Relaxed structures: Li2NbBiO6

Biaxial strain was applied to Li2NbBiO6 in the (0001) plane. Positive strain is tensile. The atoms and the rest of the lattice relaxed, so that the only stress is the imposed one.

Li2NbBiO6 (R3), +1.2% biaxial strain in the (0001) plane, relaxed in PBE (VASP):
{"group": "R3", "cell": {"a": 5.469, "c": 14.544}, "sites": [["Bi", "3a", 0, 0, 0.8563], ["Li", "3a", 0, 0, 0.352], ["Li", "3a", 0, 0, 0.6351], ["Nb", "3a", 0, 0, 0.1454], ["O", "9b", 0.0056, 0.3821, 0.4232], ["O", "9b", 0.0529, 0.6766, 0.9139]]}

Li2NbBiO6 (R3), +2.4% biaxial strain in the (0001) plane, relaxed in PBE (VASP):
{"group": "R3", "cell": {"a": 5.534, "c": 14.505}, "sites": [["Bi", "3a", 0, 0, 0.144], ["Li", "3a", 0, 0, 0.3656], ["Li", "3a", 0, 0, 0.6487], ["Nb", "3a", 0, 0, 0.8543], ["O", "9b", 0.0135, 0.7225, 0.7528], ["O", "9b", 0.0523, 0.3377, 0.9097]]}

Li2NbBiO6 (R3), +3.6% biaxial strain in the (0001) plane, relaxed in PBE (VASP):
{"group": "R3", "cell": {"a": 5.599, "c": 14.479}, "sites": [["Bi", "3a", 0, 0, 0.8558], ["Li", "3a", 0, 0, 0.3505], ["Li", "3a", 0, 0, 0.6343], ["Nb", "3a", 0, 0, 0.146], ["O", "9b", 0.0032, 0.3894, 0.4239], ["O", "9b", 0.0588, 0.6836, 0.914]]}

Li2NbBiO6 (R3), +3.6% biaxial strain in the (0001) plane, other dimensions held, relaxed in PBE (VASP):
{"group": "R3", "cell": {"a": 5.599, "c": 14.59}, "sites": [["Bi", "3a", 0, 0, 0.8555], ["Li", "3a", 0, 0, 0.3496], ["Li", "3a", 0, 0, 0.6338], ["Nb", "3a", 0, 0, 0.1464], ["O", "9b", 0.0029, 0.3894, 0.4245], ["O", "9b", 0.0591, 0.6841, 0.9137]]}
